Relaxed structures: Ba2FeMoO6

In Ba2FeMoO6, every Fe atom was replaced by Mg, Mn or Co. Each began in the structure of Ba2FeMoO6, and the atoms and the lattice relaxed within its symmetry.

Ba2MnMoO6 (Fm-3m), spin-polarized, relaxed in r2SCAN (VASP):
{"group": "Fm-3m", "cell": {"a": 8.187}, "sites": [["Ba", "8c", 0.25, 0.25, 0.25], ["Mn", "4b", 0, 0, 0.5], ["Mo", "4a", 0, 0, 0], ["O", "24e", 0, 0, 0.2358]]}

Ba2CoMoO6 (Fm-3m), spin-polarized, relaxed in PBEsol (GPAW):
{"group": "Fm-3m", "cell": {"a": 8.005}, "sites": [["Ba", "8c", 0.25, 0.25, 0.25], ["Co", "4b", 0, 0, 0.5], ["Mo", "4a", 0, 0, 0], ["O", "24e", 0, 0, 0.2416]]}
